Relaxed structures: MgCdZn4S6

One point defect at a time was put into MgCdZn4S6: S vacancy (site 1 of 6); S vacancy (site 3 of 6); S vacancy (site 4 of 6). The perfect cell has 36 atoms. Its lattice was held, and the atoms relaxed.

MgCdZn4S6 (P3m1), relaxed in HSE06:
{"group": "P3m1", "cell": {"a": 3.913, "c": 19.266}, "sites": [["Cd", "1a", 0, 0, 0.5042], ["Mg", "1c", "2/3", "1/3", 0.1623], ["S", "1a", 0, 0, 0.1181], ["S", "1a", 0, 0, 0.6359], ["S", "1b", "1/3", "2/3", 0.4503], ["S", "1b", "1/3", "2/3", 0.7967], ["S", "1c", "2/3", "1/3", 0.2897], ["S", "1c", "2/3", "1/3", 0.9573], ["Zn", "1a", 0, 0, 0.9964], ["Zn", "1b", "1/3", "2/3", 0.3289], ["Zn", "1b", "1/3", "2/3", 0.6748], ["Zn", "1c", "2/3", "1/3", 0.8354]]}

MgCdZn4S6 (P3m1), relaxed in PBEsol:
{"group": "P3m1", "cell": {"a": 3.867, "c": 19.098}, "sites": [["Cd", "1a", 0, 0, 0.4946], ["Mg", "1c", "2/3", "1/3", 0.8374], ["S", "1a", 0, 0, 0.3633], ["S", "1a", 0, 0, 0.8836], ["S", "1b", "1/3", "2/3", 0.2034], ["S", "1b", "1/3", "2/3", 0.5495], ["S", "1c", "2/3", "1/3", 0.0436], ["S", "1c", "2/3", "1/3", 0.7091], ["Zn", "1a", 0, 0, 0.0049], ["Zn", "1b", "1/3", "2/3", 0.3249], ["Zn", "1b", "1/3", "2/3", 0.6704], ["Zn", "1c", "2/3", "1/3", 0.1651]]}

MgCdZn4S6 (P3m1), relaxed in r2SCAN+D3(BJ)-ATM:
{"group": "P3m1", "cell": {"a": 3.875, "c": 19.144}, "sites": [["Cd", "1a", 0, 0, 0.5052], ["Mg", "1c", "2/3", "1/3", 0.1622], ["S", "1a", 0, 0, 0.1171], ["S", "1a", 0, 0, 0.6369], ["S", "1b", "1/3", "2/3", 0.4496], ["S", "1b", "1/3", "2/3", 0.797], ["S", "1c", "2/3", "1/3", 0.2897], ["S", "1c", "2/3", "1/3", 0.9569], ["Zn", "1a", 0, 0, 0.9957], ["Zn", "1b", "1/3", "2/3", 0.3288], ["Zn", "1b", "1/3", "2/3", 0.6755], ["Zn", "1c", "2/3", "1/3", 0.8354]]}

A neutral S vacancy (site 1 of 6) in MgCdZn4S6 (P3m1), 36-atom cell, relaxed in HSE06:
35
Lattice="0 6.7769 0 -5.869 -3.3884 0 0 0 19.2663" pbc="T T T"
Zn -3.513 0.193 0.016
Zn -5.836 2.946 0.016
S -1.822 3.311 2.033
S -3.827 -0.051 2.269
S -5.782 3.34 2.269
Mg -5.834 -1.15 3.095
Mg -3.75 2.249 3.07
Mg -1.867 5.511 3.07
S -5.845 -1.143 5.545
S -3.877 2.248 5.53
S -1.929 5.622 5.53
Zn -5.843 1.12 6.327
Zn -1.935 1.112 6.327
Zn -3.886 4.503 6.324
S -3.936 -2.245 8.658
S -1.978 1.143 8.667
S -0.023 4.53 8.667
Cd -3.938 0.01 9.733
Cd -0.021 0.016 9.733
Cd -1.989 3.407 9.738
S -4.006 0.055 12.269
S -0.095 0.053 12.269
S -2.088 3.465 12.278
Zn -2.042 1.204 13.027
Zn -0.108 4.554 13.027
Zn -4.058 -2.175 13.114
S -2.069 1.224 15.366
S -0.138 4.568 15.366
S -4.128 -2.135 15.487
Zn -2.082 -1.038 16.019
Zn -4.055 2.322 16.019
Zn -0.257 2.408 16.552
S -3.854 2.264 18.389
S -1.931 5.594 18.389
Zn -1.427 3.083 18.783

A neutral S vacancy (site 1 of 6) in MgCdZn4S6 (P3m1), 36-atom cell, relaxed in PBEsol:
35
Lattice="0 6.6972 0 -5.7999 -3.3486 0 0 0 19.0977" pbc="T T T"
S -1.796 3.269 1.953
S -3.786 -0.057 2.213
S -5.711 3.307 2.213
Mg -3.699 2.223 3.031
Mg -1.841 5.44 3.031
Mg -5.771 -1.133 3.076
S -5.782 -1.126 5.522
S -3.837 2.224 5.494
S -1.911 5.559 5.494
Zn -5.779 1.112 6.283
Zn -1.919 1.1 6.283
Zn -3.843 4.451 6.277
S -3.892 -2.218 8.584
S -1.957 1.13 8.595
S -0.024 4.478 8.595
Cd -3.893 0.01 9.671
Cd -0.022 0.017 9.671
Cd -1.968 3.369 9.676
S -0.093 0.049 12.182
S -3.956 0.055 12.182
S -2.066 3.425 12.191
Zn -2.014 1.19 12.925
Zn -0.104 4.498 12.925
Zn -4.01 -2.149 13.012
S -2.031 1.214 15.24
S -0.133 4.501 15.24
S -4.086 -2.106 15.357
Zn -2.056 -1.027 15.874
Zn -4.005 2.294 15.874
Zn -0.241 2.372 16.421
S -3.791 2.251 18.208
S -1.912 5.506 18.208
Zn -1.4 3.04 18.599
Zn -3.498 0.179 19.075
Zn -5.771 2.94 19.075

A neutral S vacancy (site 1 of 6) in MgCdZn4S6 (P3m1), 36-atom cell, relaxed in r2SCAN:
35
Lattice="0 6.7385 0 -5.8357 -3.3692 0 0 0 19.2112" pbc="T T T"
Zn -3.492 0.194 0
Zn -5.804 2.927 0
S -1.806 3.289 1.996
S -3.803 -0.054 2.239
S -5.745 3.32 2.239
Mg -5.797 -1.145 3.08
Mg -3.723 2.235 3.051
Mg -1.852 5.476 3.051
S -5.811 -1.137 5.53
S -3.854 2.235 5.512
S -1.917 5.589 5.512
Zn -5.809 1.113 6.307
Zn -1.923 1.105 6.307
Zn -3.863 4.476 6.303
S -3.913 -2.233 8.621
S -1.966 1.136 8.631
S -0.021 4.504 8.631
Cd -3.913 0.009 9.722
Cd -0.019 0.015 9.722
Cd -1.977 3.387 9.727
S -3.987 0.058 12.255
S -0.099 0.055 12.255
S -2.084 3.449 12.264
Zn -2.033 1.201 13.006
Zn -0.111 4.529 13.006
Zn -4.042 -2.159 13.097
S -2.054 1.221 15.33
S -0.14 4.538 15.33
S -4.113 -2.118 15.454
Zn -2.073 -1.031 15.971
Zn -4.035 2.311 15.971
Zn -0.262 2.397 16.536
S -3.828 2.255 18.324
S -1.922 5.557 18.324
Zn -1.413 3.062 18.715

A neutral S vacancy (site 1 of 6) in MgCdZn4S6 (P3m1), 36-atom cell, relaxed in r2SCAN+D3(BJ)-ATM:
35
Lattice="0 6.7112 0 -5.8121 -3.3556 0 0 0 19.144" pbc="T T T"
S -1.803 3.278 1.984
S -3.8 -0.054 2.223
S -5.728 3.318 2.223
Mg -3.717 2.228 3.031
Mg -1.85 5.461 3.031
Mg -5.781 -1.137 3.077
S -5.791 -1.131 5.514
S -3.841 2.226 5.485
S -1.911 5.569 5.485
Zn -5.787 1.112 6.282
Zn -1.919 1.1 6.282
Zn -3.847 4.458 6.277
S -3.894 -2.226 8.588
S -1.956 1.13 8.598
S -0.019 4.485 8.598
Cd -3.895 0.007 9.693
Cd -0.016 0.014 9.693
Cd -1.966 3.372 9.698
S -0.094 0.05 12.216
S -3.965 0.056 12.216
S -2.072 3.433 12.225
Zn -2.017 1.194 12.967
Zn -0.106 4.505 12.967
Zn -4.022 -2.152 13.053
S -2.032 1.216 15.285
S -0.132 4.508 15.285
S -4.093 -2.111 15.402
Zn -2.058 -1.031 15.918
Zn -4.011 2.298 15.918
Zn -0.239 2.375 16.494
S -3.809 2.254 18.262
S -1.919 5.528 18.262
Zn -1.4 3.045 18.666
Zn -3.524 0.173 19.123
Zn -5.786 2.965 19.123

A neutral S vacancy (site 3 of 6) in MgCdZn4S6 (P3m1), 36-atom cell, relaxed in HSE06:
35
Lattice="0 6.7769 0 -5.869 -3.3884 0 0 0 19.2663" pbc="T T T"
S -1.958 3.344 2.201
S -0.025 6.732 2.201
S -3.926 -0.057 2.268
Mg -3.926 2.229 3.097
Mg -0.027 2.207 3.124
Mg -1.956 5.596 3.124
S -1.965 -1.093 5.59
S -3.926 2.284 5.575
S -0.019 2.295 5.59
Zn -3.926 -2.229 6.35
Zn -1.967 1.172 6.395
Zn -0.016 4.56 6.395
S -3.926 -2.189 8.691
S -1.953 1.222 8.75
S -0.03 4.611 8.75
Cd -5.854 -3.286 9.831
Cd -3.926 0.064 9.752
Cd -1.999 3.49 9.831
S -3.926 0.119 12.297
S -5.814 -3.201 12.386
S -2.039 3.576 12.386
Zn -1.98 1.273 12.99
Zn -0.004 4.662 12.99
Zn -3.926 -2.008 13.494
S -1.9 1.087 15.338
S -0.083 4.476 15.338
Zn -5.558 -1.242 15.886
Zn -2.294 -1.242 15.886
Zn -3.926 1.767 16.196
S -5.833 -1.23 18.296
S -2.02 5.547 18.296
S -3.926 2.168 18.444
Zn -1.919 3.311 19.099
Zn -0.065 6.699 19.099
Zn -3.926 -0.137 19.2

A neutral S vacancy (site 3 of 6) in MgCdZn4S6 (P3m1), 36-atom cell, relaxed in PBEsol:
35
Lattice="0 6.6972 0 -5.7999 -3.3486 0 0 0 19.0977" pbc="T T T"
S -1.933 3.298 2.135
S -0.028 6.647 2.135
S -3.88 -0.066 2.211
Mg -3.88 2.198 3.065
Mg -0.03 2.173 3.099
Mg -1.93 5.521 3.099
S -3.88 2.264 5.547
S -1.94 -1.069 5.566
S -0.02 2.279 5.566
Zn -3.88 -2.196 6.305
Zn -1.945 1.167 6.363
Zn -0.015 4.516 6.363
S -3.88 -2.157 8.615
S -1.927 1.217 8.69
S -0.033 4.566 8.69
Cd -3.88 0.066 9.693
Cd -5.777 -3.237 9.781
Cd -1.983 3.46 9.781
S -3.88 0.118 12.212
S -5.732 -3.14 12.31
S -2.028 3.557 12.31
Zn -1.959 1.273 12.883
Zn -0.002 4.622 12.883
Zn -3.88 -1.965 13.439
S -1.865 1.06 15.199
S -0.095 4.409 15.199
Zn -5.456 -1.243 15.712
Zn -2.304 -1.243 15.712
Zn -3.88 1.72 16.046
S -5.759 -1.228 18.095
S -2.001 5.47 18.095
S -3.88 2.134 18.267
Zn -1.889 3.262 18.892
Zn -0.071 6.61 18.892
Zn -3.88 -0.147 19.001

A neutral S vacancy (site 3 of 6) in MgCdZn4S6 (P3m1), 36-atom cell, relaxed in r2SCAN:
35
Lattice="0 6.7385 0 -5.8357 -3.3692 0 0 0 19.2112" pbc="T T T"
S -3.904 -0.061 2.238
S -1.946 3.322 2.167
S -0.026 6.691 2.167
Mg -3.904 2.213 3.08
Mg -0.028 2.191 3.11
Mg -1.944 5.56 3.11
S -1.953 -1.083 5.578
S -3.904 2.272 5.561
S -0.02 2.286 5.578
Zn -3.904 -2.215 6.33
Zn -1.956 1.168 6.383
Zn -0.016 4.537 6.383
S -3.904 -2.177 8.652
S -1.94 1.219 8.722
S -0.032 4.588 8.722
Cd -3.904 0.061 9.742
Cd -5.815 -3.263 9.829
Cd -1.993 3.475 9.829
S -3.904 0.12 12.284
S -5.772 -3.166 12.381
S -2.036 3.573 12.381
Zn -1.97 1.277 12.964
Zn -0.002 4.647 12.964
Zn -3.904 -1.978 13.525
S -1.887 1.075 15.296
S -0.085 4.444 15.296
Zn -5.501 -1.245 15.821
Zn -2.307 -1.245 15.821
Zn -3.904 1.738 16.152
S -5.796 -1.23 18.221
S -2.012 5.509 18.221
S -3.904 2.152 18.381
Zn -1.904 3.287 19.023
Zn -0.069 6.656 19.023
Zn -3.904 -0.144 19.129

A neutral S vacancy (site 3 of 6) in MgCdZn4S6 (P3m1), 36-atom cell, relaxed in r2SCAN+D3(BJ)-ATM:
35
Lattice="0 6.7112 0 -5.8121 -3.3556 0 0 0 19.144" pbc="T T T"
S -3.888 -0.059 2.229
S -1.937 3.31 2.156
S -0.027 6.666 2.156
Mg -3.888 2.207 3.068
Mg -0.029 2.183 3.1
Mg -1.935 5.539 3.1
S -3.888 2.262 5.539
S -1.944 -1.078 5.557
S -0.02 2.277 5.557
Zn -3.888 -2.206 6.303
Zn -1.949 1.163 6.362
Zn -0.016 4.518 6.362
S -3.888 -2.171 8.617
S -1.932 1.212 8.693
S -0.032 4.568 8.693
Cd -3.888 0.056 9.714
Cd -5.79 -3.251 9.802
Cd -1.987 3.46 9.802
S -3.888 0.113 12.246
S -5.743 -3.151 12.343
S -2.033 3.56 12.343
Zn -1.962 1.272 12.92
Zn -0.002 4.627 12.92
Zn -3.888 -1.976 13.492
S -1.875 1.069 15.245
S -0.089 4.425 15.245
Zn -5.464 -1.247 15.761
Zn -2.312 -1.247 15.761
Zn -3.888 1.745 16.088
S -5.771 -1.222 18.151
S -2.005 5.489 18.151
S -3.888 2.149 18.314
Zn -1.894 3.276 18.952
Zn -0.07 6.632 18.952
Zn -3.888 -0.139 19.06

A neutral S vacancy (site 4 of 6) in MgCdZn4S6 (P3m1), 36-atom cell, relaxed in HSE06:
35
Lattice="0 6.7769 0 -5.869 -3.3884 0 0 0 19.2663" pbc="T T T"
Zn -3.939 -0.086 -0.002
S -0.007 6.699 2.307
S -3.98 -0.137 2.364
S -1.903 3.251 2.363
Mg -3.922 2.159 3.134
Mg -1.96 5.547 3.133
Mg -0.007 2.087 3.402
S -2.045 -1.086 5.571
S -3.835 2.305 5.571
Zn -4.364 -2.156 6.166
Zn -1.517 1.228 6.165
Zn -0.005 5.04 6.441
S -3.981 -2.178 8.545
S -1.904 1.211 8.544
S -0.007 4.609 8.685
Cd -3.856 0.066 9.607
Cd -2.027 3.455 9.606
Cd -0.009 0.121 9.747
S -3.91 0.009 12.181
S -1.967 3.397 12.181
S -0.004 0.016 12.26
Zn -3.899 -2.244 12.988
Zn -1.977 1.144 12.988
Zn -0.004 4.509 12.969
S -1.966 1.098 15.347
S -3.912 4.487 15.347
S -0.004 4.489 15.337
Zn -3.917 2.222 16.122
Zn -0.004 2.228 16.096
Zn -1.961 5.61 16.122
S -0.005 2.19 18.45
S -3.912 2.185 18.489
S -1.967 5.573 18.489
Zn -0.005 6.718 19.226
Zn -1.94 3.303 19.264

A neutral S vacancy (site 4 of 6) in MgCdZn4S6 (P3m1), 36-atom cell, relaxed in PBEsol:
35
Lattice="0 6.6972 0 -5.7999 -3.3486 0 0 0 19.0977" pbc="T T T"
S -3.951 -0.151 2.319
S -1.861 3.197 2.318
S -0.006 6.636 2.264
Mg -3.874 2.128 3.095
Mg -1.937 5.477 3.095
Mg -0.006 2.054 3.448
S -2.037 -1.071 5.537
S -3.772 2.277 5.537
Zn -4.325 -2.137 6.114
Zn -1.48 1.212 6.114
Zn -0.005 4.999 6.394
S -3.934 -2.147 8.455
S -1.874 1.201 8.455
S -0.004 4.558 8.612
Cd -3.801 0.068 9.538
Cd -2.007 3.417 9.538
Cd -0.004 0.128 9.678
S -3.866 0.007 12.083
S -1.947 3.356 12.083
S -0.007 0.016 12.165
Zn -3.855 -2.218 12.881
Zn -1.957 1.131 12.881
Zn -0.006 4.456 12.859
S -1.946 1.085 15.212
S -3.867 4.433 15.212
S -0.007 4.437 15.199
Zn -0.007 2.202 15.946
Zn -3.874 2.196 15.98
Zn -1.939 5.545 15.98
S -3.867 2.158 18.318
S -0.006 2.164 18.27
S -1.946 5.507 18.318
Zn -0.006 6.642 19.043
Zn -3.898 -0.087 19.083
Zn -1.915 3.262 19.082

A neutral S vacancy (site 4 of 6) in MgCdZn4S6 (P3m1), 36-atom cell, relaxed in r2SCAN+D3(BJ)-ATM:
35
Lattice="0 6.7112 0 -5.8121 -3.3556 0 0 0 19.144" pbc="T T T"
S -3.948 -0.143 2.334
S -1.877 3.212 2.334
S -0.006 6.641 2.278
Mg -3.885 2.135 3.111
Mg -1.94 5.49 3.111
Mg -0.007 2.065 3.411
S -2.032 -1.067 5.539
S -3.79 2.288 5.539
Zn -4.374 -2.126 6.114
Zn -1.44 1.231 6.112
Zn -0.005 4.999 6.4
S -3.944 -2.152 8.46
S -1.876 1.204 8.458
S -0.004 4.567 8.623
Cd -3.805 0.068 9.555
Cd -2.015 3.422 9.556
Cd -0.004 0.133 9.703
S -3.873 0.002 12.116
S -1.951 3.358 12.116
S -0.006 0.01 12.202
Zn -3.863 -2.227 12.92
Zn -1.962 1.129 12.92
Zn -0.006 4.459 12.897
S -0.006 4.442 15.242
S -1.95 1.084 15.256
S -3.875 4.44 15.255
Zn -3.882 2.198 16.024
Zn -0.006 2.204 15.993
Zn -1.943 5.553 16.024
S -0.007 2.167 18.323
S -3.875 2.162 18.368
S -1.95 5.517 18.368
Zn -3.904 -0.087 19.136
Zn -1.921 3.268 19.136
Zn -0.007 6.654 19.097
